Relaxed structures: NaZnSb

Hydrostatic pressure was applied to NaZnSb. The atoms and the lattice relaxed at each pressure.

NaZnSb (P4/nmm), relaxed in optB86b-vdW (VASP):
{"group": "P4/nmm", "origin": 2, "cell": {"a": 4.437, "c": 7.408}, "sites": [["Na", "2c", 0.25, 0.25, 0.3408], ["Sb", "2c", 0.25, 0.25, 0.7738], ["Zn", "2a", 0.25, 0.75, 0]]}

NaZnSb (P4/nmm), at 1 GPa, relaxed in PBEsol (our DFT code):
{"group": "P4/nmm", "origin": 2, "cell": {"a": 4.359, "c": 7.311}, "sites": [["Na", "2c", 0.25, 0.25, 0.3424], ["Sb", "2c", 0.25, 0.25, 0.7745], ["Zn", "2a", 0.25, 0.75, 0]]}

NaZnSb (P4/nmm), at 1 GPa, relaxed in optB86b-vdW (VASP):
{"group": "P4/nmm", "origin": 2, "cell": {"a": 4.4, "c": 7.32}, "sites": [["Na", "2c", 0.25, 0.25, 0.3399], ["Sb", "2c", 0.25, 0.25, 0.7709], ["Zn", "2a", 0.25, 0.75, 0]]}

NaZnSb (P4/nmm), at 2 GPa, relaxed in PBEsol (our DFT code):
{"group": "P4/nmm", "origin": 2, "cell": {"a": 4.328, "c": 7.233}, "sites": [["Na", "2c", 0.25, 0.25, 0.3417], ["Sb", "2c", 0.25, 0.25, 0.7719], ["Zn", "2a", 0.25, 0.75, 0]]}

NaZnSb (P4/nmm), at 2 GPa, relaxed in optB86b-vdW (VASP):
{"group": "P4/nmm", "origin": 2, "cell": {"a": 4.367, "c": 7.244}, "sites": [["Na", "2c", 0.25, 0.25, 0.3391], ["Sb", "2c", 0.25, 0.25, 0.7684], ["Zn", "2a", 0.25, 0.75, 0]]}

NaZnSb (P4/nmm), at 2 GPa, relaxed in PBE+D3(BJ) (CP2K):
{"group": "P4/nmm", "origin": 2, "cell": {"a": 4.33, "c": 7.113}, "sites": [["Na", "2c", 0.25, 0.25, 0.3386], ["Sb", "2c", 0.25, 0.25, 0.7625], ["Zn", "2a", 0.25, 0.75, 0]]}

NaZnSb (P4/nmm), at 3 GPa, relaxed in PBEsol (our DFT code):
{"group": "P4/nmm", "origin": 2, "cell": {"a": 4.301, "c": 7.164}, "sites": [["Na", "2c", 0.25, 0.25, 0.3408], ["Sb", "2c", 0.25, 0.25, 0.7696], ["Zn", "2a", 0.25, 0.75, 0]]}

NaZnSb (P4/nmm), at 3 GPa, relaxed in optB86b-vdW (VASP):
{"group": "P4/nmm", "origin": 2, "cell": {"a": 4.338, "c": 7.176}, "sites": [["Na", "2c", 0.25, 0.25, 0.3382], ["Sb", "2c", 0.25, 0.25, 0.7661], ["Zn", "2a", 0.25, 0.75, 0]]}
